Relaxed structures: Sr2ZnWO6

In Sr2ZnWO6 at 2 GPa, every Zn atom was replaced by Mg or Cd. Each began in the structure of Sr2ZnWO6, and the atoms and the lattice relaxed at 2 GPa within its symmetry.

Sr2ZnWO6 (Fm-3m), at 2 GPa, relaxed in r2SCAN (VASP):
{"group": "Fm-3m", "cell": {"a": 7.93}, "sites": [["O", "24e", 0, 0, 0.2414], ["Sr", "8c", 0.25, 0.25, 0.25], ["W", "4a", 0, 0, 0], ["Zn", "4b", 0, 0, 0.5]]}

Sr2MgWO6 (Fm-3m), at 2 GPa, relaxed in r2SCAN (VASP):
{"group": "Fm-3m", "cell": {"a": 7.887}, "sites": [["Mg", "4b", 0, 0, 0.5], ["O", "24e", 0, 0, 0.243], ["Sr", "8c", 0.25, 0.25, 0.25], ["W", "4a", 0, 0, 0]]}

Sr2CdWO6 (Fm-3m), at 2 GPa, relaxed in r2SCAN (VASP):
{"group": "Fm-3m", "cell": {"a": 8.215}, "sites": [["Cd", "4b", 0, 0, 0.5], ["O", "24e", 0, 0, 0.2324], ["Sr", "8c", 0.25, 0.25, 0.25], ["W", "4a", 0, 0, 0]]}

Sr2CdWO6 (Fm-3m), at 2 GPa, relaxed in PBE (GPAW):
{"group": "Fm-3m", "cell": {"a": 8.263}, "sites": [["Cd", "4b", 0, 0, 0.5], ["O", "24e", 0, 0, 0.2321], ["Sr", "8c", 0.25, 0.25, 0.25], ["W", "4a", 0, 0, 0]]}
